Relaxed structures: CuInS2

The amount of Pt in CuInS2 was varied, by putting it in place of one Cu atom in cells of 40 and 16 atoms. In each cell the atoms and the lattice relaxed.

CuInS2 (I-42d), relaxed in vdW-DF3-opt1 (Quantum ESPRESSO):
{"group": "I-42d", "cell": {"a": 5.499, "c": 11.08}, "sites": [["Cu", "4a", 0, 0, 0], ["In", "4b", 0, 0, 0.5], ["S", "8d", 0.2175, 0.75, 0.125]]}

CuInS2 (I-42d), relaxed in AM05 (SIESTA):
{"group": "I-42d", "cell": {"a": 5.507, "c": 11.16}, "sites": [["Cu", "4a", 0, 0, 0], ["In", "4b", 0, 0, 0.5], ["S", "8d", 0.2163, 0.75, 0.125]]}

Pt substituting for Cu in CuInS2 (I-42d), 10% Pt, relaxed in r2SCAN (our DFT code):
{"group": "I-4", "cell": {"a": 12.37, "c": 11.155}, "sites": [["Cu", "2d", 0, 0.5, 0.75], ["Cu", "8g", 0.1001, 0.2017, 0.2479], ["Cu", "8g", 0.1014, 0.6996, 0.9992], ["In", "2a", 0, 0, 0], ["In", "2c", 0, 0.5, 0.25], ["In", "8g", 0.0988, 0.7001, 0.4988], ["In", "8g", 0.1012, 0.2004, 0.7517], ["Pt", "2b", 0, 0, 0.5], ["S", "8g", 0.0382, 0.8523, 0.3697], ["S", "8g", 0.0426, 0.339, 0.1238], ["S", "8g", 0.0557, 0.3607, 0.6258], ["S", "8g", 0.0612, 0.8443, 0.8753], ["S", "8g", 0.2374, 0.2539, 0.3765]]}

Pt substituting for Cu in CuInS2 (I-42d), 10% Pt, relaxed in PBEsol (our DFT code):
{"group": "I-4", "cell": {"a": 12.286, "c": 11.075}, "sites": [["Cu", "2d", 0, 0.5, 0.75], ["Cu", "8g", 0.1005, 0.2017, 0.2476], ["Cu", "8g", 0.1015, 0.6995, 0.9991], ["In", "2a", 0, 0, 0], ["In", "2c", 0, 0.5, 0.25], ["In", "8g", 0.0987, 0.6999, 0.4984], ["In", "8g", 0.1016, 0.2006, 0.7521], ["Pt", "2b", 0, 0, 0.5], ["S", "8g", 0.0364, 0.8535, 0.3695], ["S", "8g", 0.0414, 0.337, 0.1238], ["S", "8g", 0.0566, 0.3625, 0.6259], ["S", "8g", 0.063, 0.8433, 0.8753], ["S", "8g", 0.2352, 0.2545, 0.3769]]}

Pt substituting for Cu in CuInS2 (I-42d), 10% Pt, relaxed in vdW-DF3-opt1 (Quantum ESPRESSO):
{"group": "I-4", "cell": {"a": 12.322, "c": 11.113}, "sites": [["Cu", "2d", 0, 0.5, 0.75], ["Cu", "8g", 0.1006, 0.2018, 0.2473], ["Cu", "8g", 0.1017, 0.6994, 0.9991], ["In", "2a", 0, 0, 0], ["In", "2c", 0, 0.5, 0.25], ["In", "8g", 0.0986, 0.6999, 0.4983], ["In", "8g", 0.1016, 0.2007, 0.7524], ["Pt", "2b", 0, 0, 0.5], ["S", "8g", 0.0366, 0.8532, 0.369], ["S", "8g", 0.0414, 0.3373, 0.1237], ["S", "8g", 0.0564, 0.3623, 0.626], ["S", "8g", 0.0628, 0.8434, 0.8754], ["S", "8g", 0.2352, 0.2542, 0.377]]}

Pt substituting for Cu in CuInS2 (I-42d), 10% Pt, relaxed in r2SCAN+SOC (our DFT code):
{"group": "I-4", "cell": {"a": 12.363, "c": 11.166}, "sites": [["Cu", "2d", 0, 0.5, 0.75], ["Cu", "8g", 0.1005, 0.2016, 0.2474], ["Cu", "8g", 0.1013, 0.6995, 0.9994], ["In", "2a", 0, 0, 0], ["In", "2c", 0, 0.5, 0.25], ["In", "8g", 0.0986, 0.7003, 0.4988], ["In", "8g", 0.1012, 0.2008, 0.7521], ["Pt", "2b", 0, 0, 0.5], ["S", "8g", 0.0384, 0.8523, 0.369], ["S", "8g", 0.0428, 0.3392, 0.1238], ["S", "8g", 0.0557, 0.3607, 0.6258], ["S", "8g", 0.0611, 0.8442, 0.8755], ["S", "8g", 0.2373, 0.2537, 0.3767]]}

Pt substituting for Cu in CuInS2 (I-42d), 10% Pt, relaxed in AM05 (SIESTA):
{"group": "I-4", "cell": {"a": 12.345, "c": 11.167}, "sites": [["Cu", "2d", 0, 0.5, 0.75], ["Cu", "8g", 0.1004, 0.2013, 0.2478], ["Cu", "8g", 0.1016, 0.6996, 0.999], ["In", "2a", 0, 0, 0], ["In", "2c", 0, 0.5, 0.25], ["In", "8g", 0.0987, 0.6998, 0.4981], ["In", "8g", 0.1018, 0.2006, 0.7519], ["Pt", "2b", 0, 0, 0.5], ["S", "8g", 0.0361, 0.854, 0.3701], ["S", "8g", 0.041, 0.3365, 0.1241], ["S", "8g", 0.0566, 0.3628, 0.6259], ["S", "8g", 0.0631, 0.8432, 0.8752], ["S", "8g", 0.2348, 0.2545, 0.377]]}

Pt substituting for Cu in CuInS2 (I-42d), 25% Pt, relaxed in r2SCAN (our DFT code):
16
Lattice="-2.6997 2.8142 5.6767 2.6997 -2.8142 5.6767 5.3784 5.6072 0" pbc="T T T"
In 2.694 -0.005 2.867
Cu 5.384 2.798 2.854
S 4.015 4.049 4.247
S 1.308 1.509 4.311
Cu -2.617 2.759 5.629
Cu 2.606 2.859 5.629
In 5.367 0.067 5.733
In 5.401 5.53 5.733
S 1.582 -1.527 7.04
S 3.806 1.516 7.04
S 1.465 4.242 7.113
S 3.903 6.983 7.113
Pt 2.694 -0.005 8.451
In 5.384 2.798 8.51
S 4.053 4.362 9.924
S 1.381 1.294 9.988

Pt substituting for Cu in CuInS2 (I-42d), 25% Pt, relaxed in PBEsol (our DFT code):
16
Lattice="-2.7044 2.7825 5.6225 2.7044 -2.7825 5.6225 5.387 5.5433 0" pbc="T T T"
In 2.699 -0.005 2.839
Cu 5.392 2.766 2.816
S 4.025 3.976 4.196
S 1.333 1.532 4.272
Cu -2.649 2.725 5.593
Cu 2.638 2.829 5.593
In 5.379 0.057 5.659
In 5.406 5.476 5.659
S 1.593 -1.489 6.981
S 3.805 1.479 6.981
S 1.492 4.19 7.038
S 3.884 6.908 7.038
Pt 2.699 -0.005 8.407
In 5.392 2.766 8.421
S 4.055 4.339 9.819
S 1.36 1.24 9.895

Pt substituting for Cu in CuInS2 (I-42d), 25% Pt, relaxed in vdW-DF3-opt1 (Quantum ESPRESSO):
16
Lattice="-2.7052 2.7979 5.6501 2.7052 -2.7979 5.6501 5.3854 5.571 0" pbc="T T T"
Cu 5.392 2.779 2.835
In 2.699 -0.006 2.857
S 4.021 3.999 4.218
S 1.323 1.53 4.295
Cu -2.633 2.732 5.613
Cu 2.621 2.851 5.613
In 5.377 0.065 5.695
In 5.407 5.494 5.695
S 1.598 -1.512 7.008
S 3.8 1.5 7.008
S 1.484 4.215 7.076
S 3.889 6.939 7.076
Pt 2.699 -0.006 8.436
In 5.392 2.779 8.464
S 1.37 1.256 9.945
S 4.057 4.358 9.868

Pt substituting for Cu in CuInS2 (I-42d), 25% Pt, relaxed in r2SCAN+SOC (our DFT code):
16
Lattice="-2.7042 2.8159 5.6676 2.7042 -2.8159 5.6676 5.3846 5.6078 0" pbc="T T T"
Cu 5.391 2.798 2.848
In 2.698 -0.006 2.861
S 4.022 4.05 4.239
S 1.314 1.509 4.304
Cu -2.625 2.757 5.621
Cu 2.613 2.863 5.621
In 5.373 0.063 5.722
In 5.408 5.532 5.722
S 1.584 -1.526 7.031
S 3.813 1.514 7.031
S 1.464 4.244 7.101
S 3.909 6.984 7.101
Pt 2.698 -0.006 8.437
In 5.391 2.798 8.498
S 4.055 4.362 9.907
S 1.378 1.295 9.971

Pt substituting for Cu in CuInS2 (I-42d), 25% Pt, relaxed in HSE06 (our DFT code):
16
Lattice="-2.6867 2.8291 5.704 2.6867 -2.8291 5.704 5.3621 5.6461 0" pbc="T T T"
In 2.684 -0.003 2.868
Cu 5.365 2.82 2.887
S 1.28 1.463 4.318
S 3.991 4.112 4.276
Cu -2.571 2.769 5.652
Cu 2.565 2.883 5.652
In 5.347 0.085 5.761
In 5.383 5.555 5.761
S 1.566 -1.525 7.082
S 3.801 1.519 7.082
S 1.421 4.282 7.151
S 3.936 7.017 7.151
Pt 2.684 -0.003 8.484
In 5.365 2.82 8.545
S 1.401 1.36 10.022
S 4.052 4.357 9.98

Pt substituting for Cu in CuInS2 (I-42d), 25% Pt, relaxed in AM05 (SIESTA):
16
Lattice="-2.6892 2.817 5.6828 2.6892 -2.817 5.6828 5.3513 5.6068 0" pbc="T T T"
In 2.682 -0.007 2.874
Cu 5.358 2.797 2.853
S 3.996 4.018 4.248
S 1.291 1.54 4.311
Cu -2.595 2.743 5.633
Cu 2.582 2.877 5.633
In 5.33 0.076 5.743
In 5.386 5.517 5.743
S 1.624 -1.535 7.052
S 3.74 1.521 7.052
S 1.478 4.25 7.119
S 3.86 6.977 7.119
Pt 2.682 -0.007 8.471
In 5.358 2.797 8.517
S 4.031 4.392 9.931
S 1.384 1.263 9.993
